Relaxed structures: ZnIr2Se4

In ZnIr2Se4, every Se atom was replaced by S or Te. Each began in the structure of ZnIr2Se4, and the atoms and the lattice relaxed within its symmetry.

ZnIr2Se4 (Fd-3m), relaxed in PBEsol (our DFT code):
{"group": "Fd-3m", "origin": 2, "cell": {"a": 10.448}, "sites": [["Ir", "16d", 0, 0, 0.5], ["Se", "32e", 0.0137, 0.0137, 0.7363], ["Zn", "8a", 0.125, 0.125, 0.125]]}

ZnIr2Se4 (Fd-3m), relaxed in LDA (VASP):
{"group": "Fd-3m", "origin": 2, "cell": {"a": 10.393}, "sites": [["Ir", "16d", 0, 0, 0.5], ["Se", "32e", 0.0131, 0.0131, 0.7369], ["Zn", "8a", 0.125, 0.125, 0.125]]}

ZnIr2S4 (Fd-3m), relaxed in PBEsol (our DFT code):
{"group": "Fd-3m", "origin": 2, "cell": {"a": 9.941}, "sites": [["Ir", "16d", 0, 0, 0.5], ["S", "32e", 0.0138, 0.0138, 0.7362], ["Zn", "8a", 0.125, 0.125, 0.125]]}

ZnIr2S4 (Fd-3m), relaxed in LDA (VASP):
{"group": "Fd-3m", "origin": 2, "cell": {"a": 9.894}, "sites": [["Ir", "16d", 0, 0, 0.5], ["S", "32e", 0.0132, 0.0132, 0.7368], ["Zn", "8a", 0.125, 0.125, 0.125]]}

ZnIr2Te4 (Fd-3m), relaxed in PBEsol (our DFT code):
{"group": "Fd-3m", "origin": 2, "cell": {"a": 11.181}, "sites": [["Ir", "16d", 0, 0, 0.5], ["Te", "32e", 0.0143, 0.0143, 0.7357], ["Zn", "8a", 0.125, 0.125, 0.125]]}

ZnIr2Te4 (Fd-3m), relaxed in LDA (VASP):
{"group": "Fd-3m", "origin": 2, "cell": {"a": 11.117}, "sites": [["Ir", "16d", 0, 0, 0.5], ["Te", "32e", 0.0137, 0.0137, 0.7363], ["Zn", "8a", 0.125, 0.125, 0.125]]}

ZnIr2S4 (Fd-3m), held on the lattice of ZnIr2Se4, relaxed in r2SCAN (our DFT code):
{"group": "Fd-3m", "origin": 2, "cell": {"a": 10.5}, "sites": [["Ir", "16d", 0, 0, 0.5], ["S", "32e", 0.018, 0.018, 0.732], ["Zn", "8a", 0.125, 0.125, 0.125]]}

ZnIr2S4 (Fd-3m), held on the lattice of ZnIr2Se4, relaxed in PBEsol (our DFT code):
{"group": "Fd-3m", "origin": 2, "cell": {"a": 10.448}, "sites": [["Ir", "16d", 0, 0, 0.5], ["S", "32e", 0.0192, 0.0192, 0.7308], ["Zn", "8a", 0.125, 0.125, 0.125]]}

ZnIr2S4 (Fd-3m), held on the lattice of ZnIr2Se4, relaxed in LDA (VASP):
{"group": "Fd-3m", "origin": 2, "cell": {"a": 10.393}, "sites": [["Ir", "16d", 0, 0, 0.5], ["S", "32e", 0.0186, 0.0186, 0.7314], ["Zn", "8a", 0.125, 0.125, 0.125]]}
